RuNi2Rh3Al6 (P-3m1)

This crystal was derived from RuIr2Rh3Al6 (P-3m1; itself made from IrRhAl2 by substitution) by replacing Ir by Ni.

VASP relaxed the cell in r2SCAN, with PBE PAW potentials (Al, Ni, Ru_pv, Rh_pv), a 500 eV cutoff, Gaussian smearing of 0.1 eV. A copy was also relaxed with the machine-learned potential SevenNet-0.

Computing times, on virtual CPUs of a shared Intel Xeon server
Method | k-points | One run
r2SCAN (VASP) | 8×8×3 | not given
r2SCAN (GPAW) | 8×8×3 | 10 min on 8 CPUs
SCAN (VASP) | 8×8×3 | not given
SevenNet-0 | n/a | under 1 s on 1 CPU
One run is the wall time to compute the 12-atom cell from scratch, at fixed geometry with those k-points, plus any analysis of its bands, orbitals and charges, which differs between methods.

The properties listed below are for a state with no moment on Ni. The density of states is a broadened average over interpolated bands, and can be 20% or more from the value at the Fermi level itself.

Property | r2SCAN | SevenNet-0
Formation energy (eV/atom) | −0.924 | −0.914
Volume per atom (Å³) | 12.80 | 13.12
Bulk modulus (GPa) | n/a | 183
Density of states within 0.4 eV of E_F (states/eV per atom) | 0.42 | n/a

It has no band gap in r2SCAN, and the states at the Fermi level are mainly Ni d and Rh d.

At 0 K, SevenNet-0 finds no imaginary vibration in a supercell of 48 atoms.

{"space_group": "P-3m1 (No. 164)", "abc_angstrom": [4.167, 4.167, 10.215], "angles": [90, 90, 120], "sites": [["Al", "2d", 0.6667, 0.3333, 0.083], ["Al", "2c", 0, 0, 0.2489], ["Al", "2d", 0.3333, 0.6667, 0.4157], ["Ru", "1b", 0, 0, 0.5], ["Rh", "1a", 0, 0, 0], ["Rh", "2d", 0.6667, 0.3333, 0.3277], ["Ni", "2d", 0.3333, 0.6667, 0.166]]}